Relaxed structures: PbF2

In PbF2, one F atom in 16 was replaced by O, S or Cl. All runs used one cell of 24 atoms, in which the atoms and the lattice relaxed.

O substituting for F in PbF2 (Fm-3m), 1 in 16, spin-polarized, relaxed in PBEsol (Quantum ESPRESSO):
{"group": "F-43m", "cell": {"a": 11.736}, "sites": [["F", "4a", 0, 0, 0], ["F", "4b", 0, 0, 0.5], ["F", "4c", 0.25, 0.25, 0.25], ["F", "24f", 0, 0, 0.2495], ["F", "24g", 0.0002, 0.25, 0.25], ["O", "4d", 0.25, 0.25, 0.75], ["Pb", "16e", 0.1248, 0.1248, 0.1248], ["Pb", "16e", 0.1288, 0.1288, 0.6288]]}

S substituting for F in PbF2 (Fm-3m), 1 in 16, spin-polarized, relaxed in PBEsol (Quantum ESPRESSO):
{"group": "F-43m", "cell": {"a": 11.927}, "sites": [["F", "4a", 0, 0, 0], ["F", "4b", 0, 0, 0.5], ["F", "4c", 0.25, 0.25, 0.25], ["F", "24f", 0, 0, 0.2557], ["F", "24g", 0.0094, 0.25, 0.25], ["Pb", "16e", 0.1194, 0.1194, 0.6194], ["Pb", "16e", 0.1263, 0.1263, 0.1263], ["S", "4d", 0.25, 0.25, 0.75]]}

Cl substituting for F in PbF2 (Fm-3m), 1 in 16, relaxed in PBEsol (Quantum ESPRESSO):
{"group": "F-43m", "cell": {"a": 11.962}, "sites": [["Cl", "4d", 0.25, 0.25, 0.75], ["F", "4a", 0, 0, 0], ["F", "4b", 0, 0, 0.5], ["F", "4c", 0.25, 0.25, 0.25], ["F", "24f", 0, 0, 0.2551], ["F", "24g", 0.0083, 0.25, 0.25], ["Pb", "16e", 0.1179, 0.1179, 0.6179], ["Pb", "16e", 0.1263, 0.1263, 0.1263]]}
